Crystal record: Ca2Cu2SiGe (P-6m2)

Ca2Cu2SiGe was modelled from Ca2Zn2SiGe (P-6m2) by replacing Zn by Cu.

We optimised the atoms and lattice with plane-wave PBEsol in our DFT code, keeping the symmetry. For comparison we relaxed it with the hybrid HSE12+SOC (our DFT code), the machine-learned potential PET-OMAD-S and MS0 (VASP).

Computing times, on virtual CPUs of a shared AMD EPYC server
Method | k-points | One run
PBEsol (our DFT code) | 9×9×4 | 20 s on 1 CPU
MS0 (VASP) | 9×9×4 | not given
r2SCAN (GPAW) | 9×9×4 | not given
HSE06 (our DFT code) | 7×7×3 | 50 s on 2 CPUs
HSE12+SOC (our DFT code) | 7×7×3 | 2 min on 8 CPUs
PET-OMAD-S | n/a | under 1 s on 1 CPU
One run is the wall time to compute the 6-atom cell from scratch, at fixed geometry with those k-points, plus any analysis of its bands, orbitals and charges, which differs between methods.

PBEsol: This metal's shear constants change too much with the k-mesh or smearing to give. HSE12+SOC tends to make a metal's bands too wide and its moments too large, so a GGA is often nearer to measurement. HSE12 is a refit of the screened hybrid HSE06, with more exact exchange. MS0 is the first meta-GGA “made simple”. The density of states is a broadened average over interpolated bands, and can be 20% or more from the value at the Fermi level itself.

The crystal is hexagonal (P-6m2). Its primitive cell in extended XYZ format, in Å:
6
Lattice="4.0822 0 0 -2.0411 3.5353 0 0 0 8.1811" pbc="T T T"
Si 2.041 1.178 0
Ca 0 0 2.031
Ca 0 0 6.15
Cu 0 2.357 0
Cu 2.041 1.178 4.091
Ge 0 2.357 4.091

Property | PBEsol | HSE12+SOC | PET-OMAD-S | MS0
Formation energy (eV/atom) | −0.423 | n/a | −0.428 | −0.357
Volume per atom (Å³) | 19.68 | 20.97 | 19.80 | 20.59
Bulk modulus (GPa) | 62 | n/a | 61 | n/a
Density of states at E_F (states/eV per atom) | 0.79 | n/a | n/a | 0.69
Highest phonon at Γ (cm⁻¹) | 310 | 295 | 311 | n/a

It has no band gap in PBEsol, and the states at the Fermi level are mainly Ge p and Si p.

At 0 K, PBEsol finds no imaginary vibration at the zone centre, though the hybrid HSE06 in our DFT code finds it unstable against strain.